Relaxed structures: Cr4BC

In Cr4BC, every Cr atom was replaced by Mn or Ta. Each began in the structure of Cr4BC, and the atoms and the lattice relaxed within its symmetry.

Cr4BC (P4/mbm), relaxed in r2SCAN (our DFT code):
{"group": "P4/mbm", "cell": {"a": 5.033, "c": 8.544}, "sites": [["B", "4e", 0, 0, 0.12], ["C", "4e", 0, 0, 0.3592], ["Cr", "4g", 0.1633, 0.6633, 0], ["Cr", "4h", 0.175, 0.675, 0.5], ["Cr", "8k", 0.1678, 0.3322, 0.2518]]}

Cr4BC (P4/mbm), relaxed in PBEsol (our DFT code):
{"group": "P4/mbm", "cell": {"a": 5.009, "c": 8.514}, "sites": [["B", "4e", 0, 0, 0.1201], ["C", "4e", 0, 0, 0.3612], ["Cr", "4g", 0.1627, 0.6627, 0], ["Cr", "4h", 0.1739, 0.6739, 0.5], ["Cr", "8k", 0.1676, 0.3324, 0.252]]}

Cr4BC (P4/mbm), relaxed in SG4 (VASP):
{"group": "P4/mbm", "cell": {"a": 5.011, "c": 8.513}, "sites": [["B", "4e", 0, 0, 0.1205], ["C", "4e", 0, 0, 0.3611], ["Cr", "4g", 0.1629, 0.6629, 0], ["Cr", "4h", 0.1739, 0.6739, 0.5], ["Cr", "8k", 0.1676, 0.3324, 0.252]]}

Cr4BC (P4/mbm), relaxed in r2SCAN+rVV10 (our DFT code):
{"group": "P4/mbm", "cell": {"a": 5.025, "c": 8.526}, "sites": [["B", "4e", 0, 0, 0.1201], ["C", "4e", 0, 0, 0.3596], ["Cr", "4g", 0.1633, 0.6633, 0], ["Cr", "4h", 0.1747, 0.6747, 0.5], ["Cr", "8k", 0.1677, 0.3323, 0.2518]]}

Cr4BC (P4/mbm), relaxed in HSE06 (our DFT code):
{"group": "P4/mbm", "cell": {"a": 4.996, "c": 8.485}, "sites": [["B", "4e", 0, 0, 0.1215], ["C", "4e", 0, 0, 0.3585], ["Cr", "4g", 0.1652, 0.6652, 0], ["Cr", "4h", 0.1768, 0.6768, 0.5], ["Cr", "8k", 0.1684, 0.3316, 0.2521]]}

Cr4BC (P4/mbm), relaxed in HSE12s (our DFT code):
{"group": "P4/mbm", "cell": {"a": 4.977, "c": 8.451}, "sites": [["B", "4e", 0, 0, 0.1254], ["C", "4e", 0, 0, 0.3553], ["Cr", "4g", 0.1667, 0.6667, 0], ["Cr", "4h", 0.1779, 0.6779, 0.5], ["Cr", "8k", 0.1664, 0.3336, 0.2527]]}

Mn4BC (P4/mbm), relaxed in PBEsol (our DFT code):
{"group": "P4/mbm", "cell": {"a": 4.948, "c": 8.187}, "sites": [["B", "4e", 0, 0, 0.1237], ["C", "4e", 0, 0, 0.3508], ["Mn", "4g", 0.1591, 0.6591, 0], ["Mn", "4h", 0.1676, 0.6676, 0.5], ["Mn", "8k", 0.1593, 0.3407, 0.2533]]}

Mn4BC (P4/mbm), relaxed in HSE06 (our DFT code):
{"group": "P4/mbm", "cell": {"a": 4.946, "c": 8.067}, "sites": [["B", "4e", 0, 0, 0.1224], ["C", "4e", 0, 0, 0.3464], ["Mn", "4g", 0.1573, 0.6573, 0], ["Mn", "4h", 0.1623, 0.6623, 0.5], ["Mn", "8k", 0.1566, 0.3434, 0.2562]]}

Mn4BC (P4/mbm), relaxed in HSE12s (our DFT code):
{"group": "P4/mbm", "cell": {"a": 4.92, "c": 8.264}, "sites": [["B", "4e", 0, 0, 0.1234], ["C", "4e", 0, 0, 0.3428], ["Mn", "4g", 0.1635, 0.6635, 0], ["Mn", "4h", 0.1704, 0.6704, 0.5], ["Mn", "8k", 0.1557, 0.3443, 0.2523]]}

Ta4BC (P4/mbm), relaxed in PBEsol (our DFT code):
{"group": "P4/mbm", "cell": {"a": 5.632, "c": 9.861}, "sites": [["B", "4e", 0, 0, 0.1125], ["C", "4e", 0, 0, 0.3663], ["Ta", "4g", 0.1663, 0.6663, 0], ["Ta", "4h", 0.1747, 0.6747, 0.5], ["Ta", "8k", 0.1712, 0.3288, 0.2505]]}

Ta4BC (P4/mbm), relaxed in SG4 (VASP):
{"group": "P4/mbm", "cell": {"a": 5.638, "c": 9.866}, "sites": [["B", "4e", 0, 0, 0.1129], ["C", "4e", 0, 0, 0.3664], ["Ta", "4g", 0.1664, 0.6664, 0], ["Ta", "4h", 0.1746, 0.6746, 0.5], ["Ta", "8k", 0.1711, 0.3289, 0.2505]]}

Ta4BC (P4/mbm), relaxed in r2SCAN+rVV10 (our DFT code):
{"group": "P4/mbm", "cell": {"a": 5.652, "c": 9.876}, "sites": [["B", "4e", 0, 0, 0.1114], ["C", "4e", 0, 0, 0.3657], ["Ta", "4g", 0.1658, 0.6658, 0], ["Ta", "4h", 0.1741, 0.6741, 0.5], ["Ta", "8k", 0.1706, 0.3294, 0.2503]]}

Ta4BC (P4/mbm), relaxed in HSE06 (our DFT code):
{"group": "P4/mbm", "cell": {"a": 5.66, "c": 9.896}, "sites": [["B", "4e", 0, 0, 0.1114], ["C", "4e", 0, 0, 0.3652], ["Ta", "4g", 0.1658, 0.6658, 0], ["Ta", "4h", 0.1747, 0.6747, 0.5], ["Ta", "8k", 0.1707, 0.3293, 0.2505]]}

Ta4BC (P4/mbm), relaxed in HSE12s (our DFT code):
{"group": "P4/mbm", "cell": {"a": 5.657, "c": 9.884}, "sites": [["B", "4e", 0, 0, 0.1117], ["C", "4e", 0, 0, 0.3649], ["Ta", "4g", 0.1659, 0.6659, 0], ["Ta", "4h", 0.1746, 0.6746, 0.5], ["Ta", "8k", 0.1707, 0.3293, 0.2506]]}
